Relaxed structures: BaAg3In4

One point defect at a time was put into BaAg3In4: Ag vacancy (8-fold site); Ag vacancy (5-fold site); In vacancy. The perfect cell has 32 atoms. Its lattice was held, and the atoms relaxed.

A neutral Ag vacancy (8-fold site) in BaAg3In4 (P4/mmm), 32-atom cell, relaxed in r2SCAN:
{"group": "I4/mmm", "cell": {"a": 9.393, "c": 18.677}, "sites": [["Ag", "2b", 0, 0, 0.5], ["Ag", "4c", 0, 0.5, 0], ["Ag", "16m", 0.2476, 0.2476, 0.175], ["Ba", "4d", 0, 0.5, 0.25], ["Ba", "4e", 0, 0, 0.2516], ["In", "16n", 0, 0.237, 0.0815], ["In", "16n", 0, 0.2509, 0.4129]]}

A neutral Ag vacancy (8-fold site) in BaAg3In4 (P4/mmm), 32-atom cell, relaxed in PBEsol:
{"group": "I4/mmm", "cell": {"a": 9.258, "c": 18.59}, "sites": [["Ag", "2b", 0, 0, 0.5], ["Ag", "4c", 0, 0.5, 0], ["Ag", "16m", 0.2473, 0.2473, 0.1757], ["Ba", "4d", 0, 0.5, 0.25], ["Ba", "4e", 0, 0, 0.2517], ["In", "16n", 0, 0.2375, 0.0819], ["In", "16n", 0, 0.2509, 0.4121]]}

A neutral Ag vacancy (5-fold site) in BaAg3In4 (P4/mmm), 32-atom cell, relaxed in r2SCAN:
{"group": "I4mm", "cell": {"a": 9.393, "c": 18.677}, "sites": [["Ag", "2a", 0, 0, 0.1578], ["Ag", "2a", 0, 0, 0.6787], ["Ag", "2a", 0, 0, 0.8257], ["Ag", "4b", 0, 0.5, 0.1792], ["Ag", "4b", 0, 0.5, 0.3277], ["Ag", "8c", 0.2473, 0.2473, 0.5002], ["Ba", "8c", 0.2491, 0.2491, 0.7511], ["In", "8d", 0, 0.2398, 0.4105], ["In", "8d", 0, 0.2472, 0.5884], ["In", "8d", 0, 0.2487, 0.9146], ["In", "8d", 0, 0.2622, 0.0854]]}

A neutral Ag vacancy (5-fold site) in BaAg3In4 (P4/mmm), 32-atom cell, relaxed in PBEsol:
{"group": "I4mm", "cell": {"a": 9.258, "c": 18.59}, "sites": [["Ag", "2a", 0, 0, 0.1664], ["Ag", "2a", 0, 0, 0.679], ["Ag", "2a", 0, 0, 0.8247], ["Ag", "4b", 0, 0.5, 0.1789], ["Ag", "4b", 0, 0.5, 0.3262], ["Ag", "8c", 0.2475, 0.2475, 0.5], ["Ba", "8c", 0.2494, 0.2494, 0.7508], ["In", "8d", 0, 0.24, 0.4093], ["In", "8d", 0, 0.2477, 0.589], ["In", "8d", 0, 0.2491, 0.9136], ["In", "8d", 0, 0.2576, 0.0865]]}

A neutral In vacancy in BaAg3In4 (P4/mmm), 32-atom cell, relaxed in r2SCAN:
{"group": "Imm2", "cell": {"a": 9.393, "b": 9.393, "c": 18.677}, "sites": [["Ag", "4c", 0.2431, 0, 0.496], ["Ag", "4c", 0.2485, 0, 0.0015], ["Ag", "4d", 0, 0.2487, 0.8259], ["Ag", "4d", 0, 0.2488, 0.6771], ["Ag", "4d", 0, 0.2514, 0.1744], ["Ag", "4d", 0, 0.259, 0.323], ["Ba", "4c", 0.249, 0, 0.2505], ["Ba", "4c", 0.2494, 0, 0.751], ["In", "2a", 0, 0, 0.0879], ["In", "2a", 0, 0, 0.5855], ["In", "2a", 0, 0, 0.915], ["In", "2b", 0, 0.5, 0.0841], ["In", "2b", 0, 0.5, 0.4187], ["In", "2b", 0, 0.5, 0.5898], ["In", "2b", 0, 0.5, 0.9131], ["In", "8e", 0.2451, 0.2501, 0.413], ["In", "8e", 0.2479, 0.2471, 0.5857]]}

A neutral In vacancy in BaAg3In4 (P4/mmm), 32-atom cell, relaxed in PBEsol:
{"group": "Imm2", "cell": {"a": 9.258, "b": 9.258, "c": 18.59}, "sites": [["Ag", "4c", 0.2432, 0, 0.4965], ["Ag", "4c", 0.2489, 0, 0.0011], ["Ag", "4d", 0, 0.2489, 0.8252], ["Ag", "4d", 0, 0.2491, 0.6778], ["Ag", "4d", 0, 0.2512, 0.1751], ["Ag", "4d", 0, 0.2578, 0.3224], ["Ba", "4c", 0.249, 0, 0.2503], ["Ba", "4c", 0.2492, 0, 0.7511], ["In", "2a", 0, 0, 0.088], ["In", "2a", 0, 0, 0.5863], ["In", "2a", 0, 0, 0.9143], ["In", "2b", 0, 0.5, 0.0848], ["In", "2b", 0, 0.5, 0.4172], ["In", "2b", 0, 0.5, 0.5899], ["In", "2b", 0, 0.5, 0.9128], ["In", "8e", 0.2448, 0.249, 0.4124], ["In", "8e", 0.2482, 0.2476, 0.5864]]}
